Relaxed structures: ZrTiGeSi3

Films of ZrTiGeSi3 with (100) faces were cut to different thicknesses. Each has the bulk's composition, and bare surfaces. Indices refer to the conventional cell of the ordered crystal (C2). The in-plane lattice was held at the bulk's, and all atoms relaxed.

ZrTiGeSi3 (C2), relaxed in PBEsol (GPAW):
{"group": "C2", "cell": {"a": 4.966, "b": 8.482, "c": 5.057, "beta": 119.39}, "sites": [["Ge", "2a", 0, 0.1606, 0], ["Si", "2a", 0, 0.8417, 0], ["Si", "2b", 0, 0.5867, 0.5], ["Si", "2b", 0, 0.9104, 0.5], ["Ti", "2a", 0, 0.4998, 0], ["Zr", "2b", 0, 0.2509, 0.5]]}

The (100) surface of ZrTiGeSi3 (C2), 4.3 Å film, relaxed in PBEsol (GPAW):
12
Lattice="5.0583 0 0 0 8.4815 0 0 0 15.1634" pbc="T T F"
Ge 3.481 6.166 6.174
Si 0.359 4.591 6.34
Zr 1.324 1.985 6.541
Si 3.844 2.648 6.564
Si 1.373 7.818 6.631
Ti 3.957 0.117 7.213
Ti 2.501 4.357 7.951
Si 0.028 3.577 8.533
Zr 0.076 6.226 8.622
Si 2.614 6.889 8.6
Si 1.041 0.35 8.823
Ge 2.977 1.925 8.989

The (100) surface of ZrTiGeSi3 (C2), 6.5 Å film, relaxed in PBEsol (GPAW):
18
Lattice="5.0583 0 0 0 8.4815 0 0 0 17.3269" pbc="T T F"
Zr 1.32 2.048 6.432
Ge 3.383 5.814 6.545
Si 1.312 7.822 6.524
Ti 3.866 0.032 6.631
Si 3.85 2.837 6.603
Si 0.965 4.739 6.644
Si 0.09 0.762 8.663
Ge 2.619 1.389 8.663
Si 0.09 3.426 8.663
Ti 2.619 4.201 8.663
Zr 0.09 6.386 8.663
Si 2.619 7.227 8.663
Ti 1.373 0.032 10.695
Si 1.389 2.837 10.724
Si 4.274 4.739 10.683
Ge 1.856 5.814 10.782
Si 3.927 7.822 10.803
Zr 3.919 2.048 10.895

The (100) surface of ZrTiGeSi3 (C2), 8.7 Å film, relaxed in PBEsol (GPAW):
24
Lattice="5.0583 0 0 0 8.4815 0 0 0 19.4903" pbc="T T F"
Zr 1.348 2.052 6.493
Si 0.922 4.683 6.534
Ge 3.139 5.938 6.545
Si 1.29 7.885 6.544
Ti 3.851 0.022 6.699
Si 3.875 2.709 6.683
Zr 0.046 6.338 8.499
Si 0.098 3.454 8.649
Ti 2.627 4.221 8.599
Si 0.167 0.737 8.727
Ge 2.672 1.378 8.742
Si 2.579 7.233 8.744
Si 1.44 2.992 10.746
Ge 1.348 5.619 10.749
Si 3.853 4.978 10.763
Si 3.921 7.694 10.842
Ti 1.392 8.462 10.891
Zr 3.974 2.097 10.991
Ti 0.169 4.262 12.792
Si 0.144 6.95 12.808
Ge 0.881 1.697 12.945
Si 2.729 3.644 12.946
Si 3.098 0.442 12.956
Zr 2.672 6.292 12.997
